Relaxed structures: Ta2WMo

One point defect at a time was put into Ta2WMo: W-on-Mo antisite; W-on-Ta antisite; W vacancy. The perfect cell has 32 atoms. Its lattice was held, and the atoms relaxed.

Ta2WMo (Fm-3m), relaxed in r2SCAN+SOC:
{"group": "Fm-3m", "cell": {"a": 6.442}, "sites": [["Mo", "4b", 0, 0, 0.5], ["Ta", "8c", 0.25, 0.25, 0.25], ["W", "4a", 0, 0, 0]]}

A neutral W-on-Mo antisite in Ta2WMo (Fm-3m), 32-atom cell, relaxed in r2SCAN:
{"group": "Fm-3m", "cell": {"a": 12.886}, "sites": [["Mo", "4a", 0, 0, 0], ["Mo", "24d", 0, 0.25, 0.25], ["Ta", "32f", 0.1249, 0.1249, 0.1249], ["Ta", "32f", 0.1253, 0.1253, 0.3747], ["W", "4b", 0, 0, 0.5], ["W", "8c", 0.25, 0.25, 0.25], ["W", "24e", 0, 0, 0.2506]]}

A neutral W-on-Mo antisite in Ta2WMo (Fm-3m), 32-atom cell, relaxed in PBEsol:
{"group": "Fm-3m", "cell": {"a": 12.808}, "sites": [["Mo", "4a", 0, 0, 0], ["Mo", "24d", 0, 0.25, 0.25], ["Ta", "32f", 0.1249, 0.1249, 0.1249], ["Ta", "32f", 0.1253, 0.1253, 0.3747], ["W", "4b", 0, 0, 0.5], ["W", "8c", 0.25, 0.25, 0.25], ["W", "24e", 0, 0, 0.2505]]}

A neutral W-on-Mo antisite in Ta2WMo (Fm-3m), 32-atom cell, relaxed in r2SCAN+SOC:
{"group": "Fm-3m", "cell": {"a": 12.883}, "sites": [["Mo", "4a", 0, 0, 0], ["Mo", "24d", 0, 0.25, 0.25], ["Ta", "32f", 0.1248, 0.1248, 0.1248], ["Ta", "32f", 0.1254, 0.1254, 0.3746], ["W", "4b", 0, 0, 0.5], ["W", "8c", 0.25, 0.25, 0.25], ["W", "24e", 0, 0, 0.2508]]}

A neutral W-on-Ta antisite in Ta2WMo (Fm-3m), 32-atom cell, relaxed in r2SCAN:
{"group": "F-43m", "cell": {"a": 12.886}, "sites": [["Mo", "16e", 0.1241, 0.1241, 0.8759], ["Mo", "16e", 0.1253, 0.1253, 0.3747], ["Ta", "4b", 0, 0, 0.5], ["Ta", "4c", 0.25, 0.25, 0.25], ["Ta", "4d", 0.25, 0.25, 0.75], ["Ta", "24f", 0, 0, 0.2501], ["Ta", "24g", 0, 0.25, 0.25], ["W", "4a", 0, 0, 0], ["W", "16e", 0.1238, 0.1238, 0.1238], ["W", "16e", 0.1253, 0.1253, 0.6253]]}

A neutral W-on-Ta antisite in Ta2WMo (Fm-3m), 32-atom cell, relaxed in PBEsol:
{"group": "F-43m", "cell": {"a": 12.808}, "sites": [["Mo", "16e", 0.1242, 0.1242, 0.8758], ["Mo", "16e", 0.1253, 0.1253, 0.3747], ["Ta", "4b", 0, 0, 0.5], ["Ta", "4c", 0.25, 0.25, 0.25], ["Ta", "4d", 0.25, 0.25, 0.75], ["Ta", "24f", 0, 0, 0.2499], ["Ta", "24g", 0, 0.25, 0.25], ["W", "4a", 0, 0, 0], ["W", "16e", 0.124, 0.124, 0.124], ["W", "16e", 0.1252, 0.1252, 0.6252]]}

A neutral W-on-Ta antisite in Ta2WMo (Fm-3m), 32-atom cell, relaxed in r2SCAN+SOC:
{"group": "F-43m", "cell": {"a": 12.883}, "sites": [["Mo", "16e", 0.1241, 0.1241, 0.8759], ["Mo", "16e", 0.1253, 0.1253, 0.3747], ["Ta", "4b", 0, 0, 0.5], ["Ta", "4c", 0.25, 0.25, 0.25], ["Ta", "4d", 0.25, 0.25, 0.75], ["Ta", "24f", 0, 0, 0.2501], ["Ta", "24g", 0, 0.25, 0.25], ["W", "4a", 0, 0, 0], ["W", "16e", 0.1238, 0.1238, 0.1238], ["W", "16e", 0.1253, 0.1253, 0.6253]]}

A neutral W vacancy in Ta2WMo (Fm-3m), 32-atom cell, relaxed in r2SCAN:
{"group": "Fm-3m", "cell": {"a": 12.886}, "sites": [["Mo", "8c", 0.25, 0.25, 0.25], ["Mo", "24e", 0, 0, 0.2514], ["Ta", "32f", 0.1225, 0.1225, 0.1225], ["Ta", "32f", 0.1259, 0.1259, 0.3741], ["W", "4b", 0, 0, 0.5], ["W", "24d", 0, 0.25, 0.25]]}

A neutral W vacancy in Ta2WMo (Fm-3m), 32-atom cell, relaxed in PBEsol:
{"group": "Fm-3m", "cell": {"a": 12.808}, "sites": [["Mo", "8c", 0.25, 0.25, 0.25], ["Mo", "24e", 0, 0, 0.2513], ["Ta", "32f", 0.1225, 0.1225, 0.1225], ["Ta", "32f", 0.1258, 0.1258, 0.3742], ["W", "4b", 0, 0, 0.5], ["W", "24d", 0, 0.25, 0.25]]}

A neutral W vacancy in Ta2WMo (Fm-3m), 32-atom cell, relaxed in r2SCAN+SOC:
{"group": "Fm-3m", "cell": {"a": 12.883}, "sites": [["Mo", "8c", 0.25, 0.25, 0.25], ["Mo", "24e", 0, 0, 0.2515], ["Ta", "32f", 0.1225, 0.1225, 0.1225], ["Ta", "32f", 0.1259, 0.1259, 0.3741], ["W", "4b", 0, 0, 0.5], ["W", "24d", 0, 0.25, 0.25]]}
